Relaxed structures: Hf2Ti3CN4

The amount of S in Hf2Ti3CN4 was varied, by putting it in place of one N atom (site 1 of 4) in cells of 40 and 10 atoms. In each cell the atoms and the lattice relaxed.

S substituting for N (site 1 of 4) in Hf2Ti3CN4 (R3m), 6.25% S, relaxed in PBEsol (VASP):
{"group": "R3m", "cell": {"a": 6.204, "c": 37.939}, "sites": [["C", "3a", 0, 0, 0.9992], ["C", "9b", 0.0025, 0.5012, 0.9991], ["Hf", "3a", 0, 0, 0.0972], ["Hf", "3a", 0, 0, 0.5019], ["Hf", "9b", 0.0003, 0.5001, 0.0973], ["Hf", "9b", 0.017, 0.5085, 0.4995], ["N", "3a", 0, 0, 0.3968], ["N", "3a", 0, 0, 0.6049], ["N", "3a", 0, 0, 0.797], ["N", "9b", 0.0014, 0.5007, 0.2035], ["N", "9b", 0.0043, 0.5021, 0.6008], ["N", "9b", 0.1667, 0.3334, 0.1324], ["N", "9b", 0.1671, 0.3342, 0.7302], ["S", "3a", 0, 0, 0.2067], ["Ti", "3a", 0, 0, 0.3001], ["Ti", "3a", 0, 0, 0.697], ["Ti", "3a", 0, 0, 0.9034], ["Ti", "9b", 0.0009, 0.5004, 0.3009], ["Ti", "9b", 0.1669, 0.3338, 0.0298], ["Ti", "9b", 0.1853, 0.3706, 0.2384]]}

S substituting for N (site 1 of 4) in Hf2Ti3CN4 (R3m), 25% S, relaxed in PBEsol (VASP):
10
Lattice="-1.5665 2.7133 0 1.5665 2.7133 0 1.5665 -0.9044 -13.351" pbc="T T T"
Hf 0 1.809 -12.991
N 1.567 2.713 -11.68
Hf 1.567 0.904 -10.431
N 0 1.809 -9.152
Ti 1.567 2.713 -7.824
C 1.567 0.904 -6.731
Ti 0 1.809 -5.522
N 1.567 2.713 -4.275
Ti 0 3.618 -3.319
S 0 1.809 -1.506
